Relaxed structures: NaGaSi

In NaGaSi, one Na atom in 18 was replaced by Mg or Ca. All runs used one cell of 54 atoms, in which the atoms and the lattice relaxed.

NaGaSi (P-3m1), relaxed in r2SCAN:
{"group": "P-3m1", "cell": {"a": 4.095, "c": 9.367}, "sites": [["Ga", "2d", "1/3", "2/3", 0.7499], ["Na", "1a", 0, 0, 0], ["Na", "1b", 0, 0, 0.5], ["Si", "2d", "1/3", "2/3", 0.2501]]}

NaGaSi (P-3m1), relaxed in PBEsol:
{"group": "P-3m1", "cell": {"a": 4.094, "c": 9.27}, "sites": [["Ga", "2d", "1/3", "2/3", 0.7499], ["Na", "1a", 0, 0, 0], ["Na", "1b", 0, 0, 0.5], ["Si", "2d", "1/3", "2/3", 0.2501]]}

Mg substituting for Na in NaGaSi (P-3m1), 1 in 18, relaxed in r2SCAN:
{"group": "R-3m", "cell": {"a": 12.262, "c": 27.913}, "sites": [["Ga", "18h", 0.1109, 0.5554, 0.2513], ["Ga", "18h", 0.111, 0.5555, 0.916], ["Ga", "18h", 0.111, 0.5555, 0.5848], ["Mg", "3a", 0, 0, 0], ["Na", "3b", 0, 0, 0.5], ["Na", "6c", 0, 0, 0.1653], ["Na", "6c", 0, 0, 0.3326], ["Na", "18f", 0, 0.3371, 0], ["Na", "18g", 0, 0.333, 0.5], ["Si", "18h", 0.1104, 0.2207, 0.079], ["Si", "18h", 0.111, 0.222, 0.7509], ["Si", "18h", 0.1111, 0.2222, 0.4166]]}

Mg substituting for Na in NaGaSi (P-3m1), 1 in 18, relaxed in PBEsol:
{"group": "R-3m", "cell": {"a": 12.261, "c": 27.64}, "sites": [["Ga", "18h", 0.1106, 0.5553, 0.251], ["Ga", "18h", 0.1109, 0.5555, 0.9157], ["Ga", "18h", 0.111, 0.5555, 0.5848], ["Mg", "3a", 0, 0, 0], ["Na", "3b", 0, 0, 0.5], ["Na", "6c", 0, 0, 0.1648], ["Na", "6c", 0, 0, 0.3325], ["Na", "18f", 0, 0.3373, 0], ["Na", "18g", 0, 0.3328, 0.5], ["Si", "18h", 0.1104, 0.2208, 0.0783], ["Si", "18h", 0.111, 0.222, 0.7513], ["Si", "18h", 0.1111, 0.2221, 0.4165]]}

Ca substituting for Na in NaGaSi (P-3m1), 1 in 18, relaxed in r2SCAN:
{"group": "R-3m", "cell": {"a": 12.272, "c": 28.109}, "sites": [["Ca", "3a", 0, 0, 0], ["Ga", "18h", 0.1099, 0.5549, 0.5838], ["Ga", "18h", 0.1109, 0.2218, 0.584], ["Ga", "18h", 0.1111, 0.5555, 0.9159], ["Na", "3b", 0, 0, 0.5], ["Na", "6c", 0, 0, 0.1656], ["Na", "6c", 0, 0, 0.3327], ["Na", "18f", 0, 0.3364, 0], ["Na", "18g", 0, 0.3342, 0.5], ["Si", "18h", 0.1108, 0.2216, 0.7509], ["Si", "18h", 0.1109, 0.2218, 0.0804], ["Si", "18h", 0.1111, 0.5555, 0.0837]]}

Ca substituting for Na in NaGaSi (P-3m1), 1 in 18, relaxed in PBEsol:
{"group": "R-3m", "cell": {"a": 12.266, "c": 27.841}, "sites": [["Ca", "3a", 0, 0, 0], ["Ga", "18h", 0.1099, 0.555, 0.5843], ["Ga", "18h", 0.111, 0.222, 0.584], ["Ga", "18h", 0.1111, 0.5555, 0.9157], ["Na", "3b", 0, 0, 0.5], ["Na", "6c", 0, 0, 0.1651], ["Na", "6c", 0, 0, 0.3326], ["Na", "18f", 0, 0.3369, 0], ["Na", "18g", 0, 0.3344, 0.5], ["Si", "18h", 0.1108, 0.2215, 0.7512], ["Si", "18h", 0.1108, 0.2217, 0.0796], ["Si", "18h", 0.1111, 0.5555, 0.0839]]}
